Triclinic LuSc5Se4Te4 from first principles

LuSc5Se4Te4 was modelled from Sc3Se2S2 (C2/m) by replacing 16.7% of the Sc by Lu in an ordered pattern, then replacing S by Te.

r2SCAN: meta-GGA DFT (VASP), gave the structure
PBEsol: plane-wave DFT (VASP), relaxed for itself
MACE-MPA-0: machine-learned potential, relaxed for itself

Computing times, on virtual CPUs of a shared Intel Xeon server
Method | k-points | One run
r2SCAN (VASP) | 6×6×5 | not given
r2SCAN (GPAW) | 6×6×5 | 56 min on 8 CPUs
PBEsol (VASP) | 6×6×5 | not given
mBEEF (VASP) | 6×6×5 | not given
MACE-MPA-0 | n/a | under 1 s on 1 CPU
One run is the wall time to compute the 14-atom cell from scratch, at fixed geometry with those k-points, plus any analysis of its bands, orbitals and charges, which differs between methods.

The density of states is a broadened average over interpolated bands, and can be 20% or more from the value at the Fermi level itself.

Property | r2SCAN | PBEsol | MACE-MPA-0
Formation energy (eV/atom) | −1.706 | −1.492 | −1.506
Volume per atom (Å³) | 26.65 | 25.30 | 26.61
Bulk modulus (GPa) | n/a | n/a | 41
Density of states within 0.4 eV of E_F (states/eV per atom) | 0.45 | 0.41 | n/a

It has no band gap in r2SCAN, and the states at the Fermi level are mainly Sc d.

At 0 K, MACE-MPA-0 finds no imaginary vibration at the zone centre.

The crystal is triclinic (P-1). Its primitive cell in POSCAR format:
LuSc5Se4Te4
1.0
6.8944 2.0315 -0.2729
-0.0013 8.1305 0.0004
-1.4886 4.0656 6.7139
Te Lu Sc Se
4 1 5 4
Direct
0.7633 0.7285 0.1546
0.7658 0.2332 0.1573
0.2367 0.2715 0.8454
0.2342 0.7668 0.8427
0 0 0
0 0.5 0
0.5092 0.5047 0.7388
0.5026 0.0051 0.7357
0.4908 0.4953 0.2612
0.4974 0.9949 0.2643
0.2793 0.7502 0.3622
0.2734 0.252 0.3569
0.7207 0.2498 0.6378
0.7266 0.748 0.6431